CaAgGe (P63/mmc)

CaAgGe was built from CaPtGe (P63/mmc) by replacing Pt by Ag.

How was it computed?
The geometry is from r2SCAN (our DFT code, 500 eV cutoff) under symmetry constraints. Values from PBEsol (our DFT code) follow a separate relaxation.

Computing times, on virtual CPUs of a shared AMD EPYC server
Method | k-points | One run
r2SCAN (our DFT code) | 10×10×5 | 25 s on 1 CPU
PBEsol (our DFT code) | 10×10×5 | 20 s on 1 CPU
r2SCAN+SOC (our DFT code) | 10×10×5 | 68 s on 1 CPU
HSE06 (our DFT code) | 8×8×4 | 35 s on 4 CPUs
HISS+SOC (our DFT code) | 8×8×4 | 97 s on 16 CPUs
One run is the wall time to compute the 6-atom cell from scratch, at fixed geometry with those k-points, plus any analysis of its bands, orbitals and charges, which differs between methods.

A machine-learned potential finds that this structure, once disturbed, distorts and gains at least 39 meV per atom. The plasma energy is the unscreened one, from the bands' slopes on the Fermi surface, which was sampled on a fine grid of its own, and not on the k-mesh. It is not the plasmon's energy, which is shifted by transitions between bands. Among metals that have been measured, Drude fits to optical data mostly come within 10% of such values for simple and noble metals. They are up to about 40% lower for transition metals and their compounds, and lower still for strongly correlated ones. The mean over directions is a root mean square, and can be far from the value in any one direction: here the values in the basal plane and along c differ by a factor of up to 1.6. The product ρλ of resistivity and mean free path follows from the Fermi surface alone, which was sampled on a fine grid of its own, and not on the k-mesh. It assumes one mean free path λ for all electrons, and gives neither ρ nor λ by itself. The smaller it is, the less resistivity a thin film's or wire's surfaces add. As a guide to real films it is rough: among metals that have been measured, fits to resistivity against thickness match it for some, and are larger for most, at times tenfold. The mean over directions is a harmonic one, and can be far from the value in any one direction: here the values in the basal plane and along c differ by a factor of up to 2.5.

Where are the atoms?
data_CaAgGe
_symmetry_space_group_name_H-M 'P63/mmc'
_symmetry_Int_Tables_number 194
_cell_length_a 4.559
_cell_length_b 4.559
_cell_length_c 7.26
_cell_angle_alpha 90
_cell_angle_beta 90
_cell_angle_gamma 120
loop_
_atom_site_label
_atom_site_fract_x
_atom_site_fract_y
_atom_site_fract_z
Ca1 0 0 0
Ge1 0.6667 0.3333 0.25
Ag1 0.3333 0.6667 0.25

What does the calculation predict?
Property | Method and value
Formation energy (eV/atom) | r2SCAN gives −0.452, PBEsol gives −0.466
Volume per atom (Å³) | r2SCAN gives 21.78, PBEsol gives 20.95
Drude plasma energy (mean over directions), in eV | r2SCAN gives 4.96, PBEsol gives 5.07
Resistivity times mean free path, ρλ (mean over directions), in 10⁻¹⁶ Ω m² | r2SCAN gives 13.3, PBEsol gives 13.5

It has no band gap in r2SCAN. It has none in HSE06 or HISS+SOC either. GAM in the program VASP disagrees on the formation energy, giving −0.129 eV/atom.

What is known of its stability?
At 0 K, PBEsol finds no imaginary vibration at the zone centre, though the machine-learned potential MACE-MPA-0 finds it unstable, with imaginary vibration in a supercell of 48 atoms (down to 46i cm⁻¹).